Relaxed structures: SbAuF6

In SbAuF6, every Sb atom was replaced by P, As or Bi. Each began in the structure of SbAuF6, and the atoms and the lattice relaxed within its symmetry.

SbAuF6 (Fm-3m), unstable to distortion according to a learned potential, relaxed in PBEsol (GPAW):
{"group": "Fm-3m", "cell": {"a": 8.672}, "sites": [["Au", "4a", 0, 0, 0], ["F", "24e", 0, 0, 0.2791], ["Sb", "4b", 0, 0, 0.5]]}

AsAuF6 (Fm-3m), held on the lattice of SbAuF6, relaxed in r2SCAN (VASP):
{"group": "Fm-3m", "cell": {"a": 8.701}, "sites": [["As", "4b", 0, 0, 0.5], ["Au", "4a", 0, 0, 0], ["F", "24e", 0, 0, 0.298]]}

AsAuF6 (Fm-3m), held on the lattice of SbAuF6, relaxed in PBEsol (GPAW):
{"group": "Fm-3m", "cell": {"a": 8.672}, "sites": [["As", "4b", 0, 0, 0.5], ["Au", "4a", 0, 0, 0], ["F", "24e", 0, 0, 0.2947]]}
